Crystal record: VTa3Nb2C3 (P3m1)

VTa3Nb2C3 was derived from TiTa3Nb2C3 (P3m1; itself made from Nb2C by substitution) by replacing Ti by V.

We optimised the atoms and lattice with plane-wave r2SCAN in our DFT code, keeping the symmetry. For comparison we relaxed it with PBEsol (our DFT code).

Computing times, on virtual CPUs of a shared AMD EPYC server
Method | k-points | One run
r2SCAN (our DFT code) | 12×12×2 | 57 s on 1 CPU
PBEsol (our DFT code) | 12×12×2 | 36 s on 1 CPU
MS2 (GPAW) | 12×12×2 | not given
HSE06 (our DFT code) | 11×11×2 | 74 s on 4 CPUs
One run is the wall time to compute the 9-atom cell from scratch, at fixed geometry with those k-points, plus any analysis of its bands, orbitals and charges, which differs between methods.

The formation energy's elemental references include diamond-cubic C. The resistivity is only the part that phonons cause in a perfect, ordered crystal, by the Boltzmann equation with harmonic phonons and no thermal expansion. In tests, half of 74 compounds measured 1.1 to 2 times r2SCAN's value, or 1.2 to 2.1 times PBEsol's, in part from their defects. A quarter measured more, carbides often several times as much, and a few about a third less than was computed. Spin-orbit coupling is left out, and can matter with Ta: in tests with Ta, W, Re, Ir and Pt, leaving it out put the resistivity 4 to 36% low. The mean over directions is the inverse of the mean conductivity, and is near a polycrystal's value.

The crystal is trigonal (P3m1). Its primitive cell in fractional coordinates:
a, b, c = 3.089, 3.089, 14.639 Å; α, β, γ = 90°, 90°, 120°
C 0 0 0.0034
C 0 0 0.342
C 0 0 0.6589
V 0.3333 0.6667 0.415
Nb 0.6667 0.3333 0.9164
Nb 0.3333 0.6667 0.746
Ta 0.6667 0.3333 0.2558
Ta 0.3333 0.6667 0.0887
Ta 0.6667 0.3333 0.5739

Method | Formation energy (eV/atom) | Volume per atom (Å³) | Resistivity from phonons at 300 K (mean over directions), in μΩ cm | Bulk modulus (GPa)
r2SCAN | −0.642 | 13.44 | 24.4 | n/a
PBEsol | −0.578 | 13.22 | 30.6 | 249

It has no band gap in r2SCAN, and the states at the Fermi level are mainly Ta d, V d and Nb d. It has none in HSE06 either.

At 0 K, r2SCAN finds no imaginary vibration in a supercell of 450 atoms.